Relaxed structures: In2B2N3As

In In2B2N3As, every As atom was replaced by P or Sb. Each began in the structure of In2B2N3As, and the atoms and the lattice relaxed within its symmetry.

In2B2N3As (Imm2), unstable to distortion according to a learned potential, relaxed in r2SCAN (VASP):
{"group": "Imm2", "cell": {"a": 3.302, "b": 9.515, "c": 6.788}, "sites": [["As", "2b", 0, 0.5, 0.2629], ["B", "2a", 0, 0, 0.9285], ["B", "2b", 0, 0.5, 0.7613], ["In", "4d", 0, 0.2465, 0.1364], ["N", "2a", 0, 0, 0.132], ["N", "4d", 0, 0.3417, 0.8212]]}

In2B2N3As (Imm2), unstable to distortion according to a learned potential, relaxed in PBEsol (VASP):
{"group": "Imm2", "cell": {"a": 3.263, "b": 9.566, "c": 6.724}, "sites": [["As", "2b", 0, 0.5, 0.7383], ["B", "2a", 0, 0, 0.0693], ["B", "2b", 0, 0.5, 0.2401], ["In", "4d", 0, 0.2476, 0.8663], ["N", "2a", 0, 0, 0.8623], ["N", "4d", 0, 0.341, 0.1787]]}

In2B2N3P (Imm2), unstable to distortion according to a learned potential, relaxed in PBEsol (VASP):
{"group": "Imm2", "cell": {"a": 3.173, "b": 9.446, "c": 6.716}, "sites": [["B", "2a", 0, 0, 0.0759], ["B", "2b", 0, 0.5, 0.2441], ["In", "4d", 0, 0.2536, 0.865], ["N", "2a", 0, 0, 0.8678], ["N", "4d", 0, 0.3403, 0.1755], ["P", "2b", 0, 0.5, 0.7312]]}

In2B2N3Sb (Imm2), unstable to distortion according to a learned potential, relaxed in PBEsol (VASP):
{"group": "Imm2", "cell": {"a": 3.63, "b": 9.04, "c": 8.908}, "sites": [["B", "2a", 0, 0, 0.8964], ["B", "2b", 0, 0.5, 0.8239], ["In", "4d", 0, 0.1951, 0.1833], ["N", "2a", 0, 0, 0.047], ["N", "4d", 0, 0.351, 0.8152], ["Sb", "2b", 0, 0.5, 0.2357]]}

In2B2N3P (Imm2), held on the lattice of In2B2N3As, relaxed in r2SCAN (VASP):
{"group": "Imm2", "cell": {"a": 3.302, "b": 9.514, "c": 6.788}, "sites": [["B", "2a", 0, 0, 0.0775], ["B", "2b", 0, 0.5, 0.2429], ["In", "4d", 0, 0.2514, 0.8596], ["N", "2a", 0, 0, 0.8731], ["N", "4d", 0, 0.3416, 0.179], ["P", "2b", 0, 0.5, 0.7293]]}

In2B2N3P (Imm2), held on the lattice of In2B2N3As, relaxed in PBEsol (VASP):
{"group": "Imm2", "cell": {"a": 3.263, "b": 9.566, "c": 6.723}, "sites": [["B", "2a", 0, 0, 0.9239], ["B", "2b", 0, 0.5, 0.7552], ["In", "4d", 0, 0.2528, 0.1385], ["N", "2a", 0, 0, 0.1318], ["N", "4d", 0, 0.341, 0.8211], ["P", "2b", 0, 0.5, 0.27]]}
